Crystal record: SrY3In2 (Pmc21)

The starting structure is a calculated one from the Alexandria database (agm005607748).

How was it computed?
Our DFT code relaxed the cell in PBEsol, with our DFT code's soft PAW datasets, plane waves to 420 eV, Gaussian smearing of 0.1 eV. That geometry also served for the hybrid HSE06 (our DFT code). A copy was also relaxed with the machine-learned potential PET-OMAD-S.

Computing times, on virtual CPUs of a shared AMD EPYC server
Method | k-points | One run
PBEsol (our DFT code) | 7×4×5 | 98 s on 1 CPU
r2SCAN (VASP) | 7×4×5 | not given
HSE06 (our DFT code) | 7×4×5 | 83 s on 8 CPUs
PET-OMAD-S | n/a | under 1 s on 1 CPU
One run is the wall time to compute the 12-atom cell from scratch, at fixed geometry with those k-points, plus any analysis of its bands, orbitals and charges, which differs between methods.

HSE06 tends to make a metal's bands too wide and its moments too large, so a GGA is often nearer to measurement. The density of states is a broadened average over interpolated bands, and can be 20% or more from the value at the Fermi level itself.

Where are the atoms?
The crystal is orthorhombic (Pmc21). Its primitive cell in extended XYZ format, in Å:
12
Lattice="-5.3821 0 0 0 9.3874 0 0 0 -6.8564" pbc="T T T"
Sr 0 0.151 -0.021
Sr 0 9.237 -3.45
Y 0 3.167 -1.914
Y 0 6.221 -5.342
Y -2.691 1.642 -5.037
Y -2.691 7.745 -1.609
Y -2.691 4.56 -0.075
Y -2.691 4.828 -3.503
In 0 3.194 -5.213
In 0 6.193 -1.785
In -2.691 1.617 -1.73
In -2.691 7.77 -5.158

What does the calculation predict?
Property | Method and value
Formation energy (eV/atom) | PBEsol gives −0.375, PET-OMAD-S gives −0.379
Volume per atom (Å³) | PBEsol gives 28.87, PET-OMAD-S gives 29.04
Bulk modulus (GPa) | PBEsol gives 45, PET-OMAD-S gives 40
Density of states within 0.4 eV of E_F (states/eV per atom) | PBEsol gives 0.89, HSE06 gives 0.65
Shear modulus (GPa) | PBEsol gives 26, PET-OMAD-S gives 23

It has no band gap in PBEsol, and the states at the Fermi level are mainly Y d. It has none in HSE06 either.

What is known of its stability?
At 0 K, PBEsol finds no imaginary vibration at the zone centre.